Relaxed structures: In4GaAlAs6

One point defect at a time was put into In4GaAlAs6: In vacancy (site 3 of 4); Al-on-In antisite (site 3 of 4); Al interstitial. The perfect cell has 24 atoms. Its lattice was held, and the atoms relaxed.

In4GaAlAs6 (P1), relaxed in LDA (GPAW):
24
Lattice="-2.4075 -4.1645 6.7964 2.4075 -4.1645 -6.7964 8.4122 2.0822 6.7915" pbc="T T T"
In 3.58 -2.082 -2.554
As 3.948 -4.164 -1.063
In 6.409 -4.164 -0.296
As 0.072 -4.165 -0.081
Ga 2.378 -4.164 0.823
As 6.826 -2.082 1.136
In 9.261 -2.082 1.963
As 2.748 -6.246 2.156
As 2.748 -2.082 2.156
In 5.192 -6.246 3.119
In 5.192 -2.082 3.119
As 9.532 -4.165 3.472
As 9.532 0 3.472
In 1.172 -2.082 4.242
As 5.721 -4.164 4.577
As 5.721 0 4.577
Al 8.04 -4.165 5.407
Al 8.04 -0.001 5.407
As 1.541 -4.164 5.734
In 4.001 -4.164 6.5
As -2.335 -4.165 6.715
Ga -0.029 -4.164 7.619
As 4.419 -2.082 7.933
In 6.853 -2.082 8.759

A neutral In vacancy (site 3 of 4) in In4GaAlAs6 (P1), 24-atom cell, relaxed in LDA (GPAW):
23
Lattice="-2.4075 -4.1645 6.7964 2.4075 -4.1645 -6.7964 8.4122 2.0822 6.7915" pbc="T T T"
As 3.991 -4.184 -1.084
In 6.482 -4.068 -0.268
As 0.079 -4.153 -0.074
Ga 2.413 -4.11 0.822
Ga 2.368 -0.047 0.812
As 6.484 -2.089 1.5
In 9.088 -2.087 1.942
As 2.787 -6.247 2.117
As 3.027 -2.07 2.121
In 5.222 -6.255 3.213
As 9.58 -4.145 3.484
As 9.523 -0.012 3.478
In 1.321 -2.077 4.11
In 1.201 -6.251 4.204
As 5.701 -3.975 4.481
As 5.68 -0.22 4.46
Al 8.007 -4.159 5.396
Al 7.968 -0.001 5.389
As 1.565 -4.142 5.711
In 4.061 -4.263 6.535
As 4.387 -2.08 7.928
In 6.842 -2.073 8.761
As 6.008 -2.087 13.528

A neutral Al-on-In antisite (site 3 of 4) in In4GaAlAs6 (P1), 24-atom cell, relaxed in LDA (GPAW):
24
Lattice="-2.4075 -4.1645 6.7964 2.4075 -4.1645 -6.7964 8.4122 2.0822 6.7915" pbc="T T T"
In 3.574 -2.085 -2.552
As 3.954 -4.165 -1.064
In 6.416 -4.159 -0.295
As 0.089 -4.156 -0.075
Ga 2.404 -4.15 0.839
Ga 2.377 -0.013 0.831
As 6.743 -2.084 1.211
In 9.217 -2.084 1.97
As 2.747 -6.249 2.155
As 2.867 -2.079 2.196
In 5.198 -6.245 3.122
Al 5.206 -2.083 3.12
As 9.554 -4.163 3.473
As 9.525 0 3.471
In 1.206 -2.082 4.235
As 5.699 -4.08 4.517
As 5.689 -0.085 4.511
Al 8.036 -4.152 5.397
Al 8.012 -0.012 5.391
As 1.536 -4.166 5.734
In 4.006 -4.171 6.503
As -2.368 -4.172 6.716
As 4.424 -2.082 7.929
In 6.859 -2.08 8.76

A neutral Al interstitial in In4GaAlAs6 (P1), 24-atom cell, relaxed in LDA (GPAW):
25
Lattice="-2.4075 -4.1645 6.7964 2.4075 -4.1645 -6.7964 8.4122 2.0822 6.7915" pbc="T T T"
Ga 3.101 -4.152 -3.839
As 4.01 -4.172 -1.215
In 6.495 -4.217 -0.493
As 0.194 -4.163 -0.229
Ga 2.486 -4.17 0.709
Al 2.297 -0.003 0.948
As 6.697 -2.122 0.969
In 9.108 -2.093 1.678
As 2.843 -6.174 2.101
As 2.792 -2.168 2.11
In 5.289 -6.227 3.015
In 5.215 -2.102 3.064
As -1.179 -6.255 3.33
In 1.326 -5.999 4.278
In 1.268 -2.322 4.272
As 5.841 0 4.424
As 5.827 -4.167 4.481
Al 8.138 -4.152 5.288
Al 8.141 -0.018 5.26
As 1.614 -4.147 5.985
In 4.165 -4.113 6.435
As -2.296 -4.177 6.542
As 4.545 -2.036 7.852
In 6.999 -2.071 8.615
As 7.204 0.015 10.135
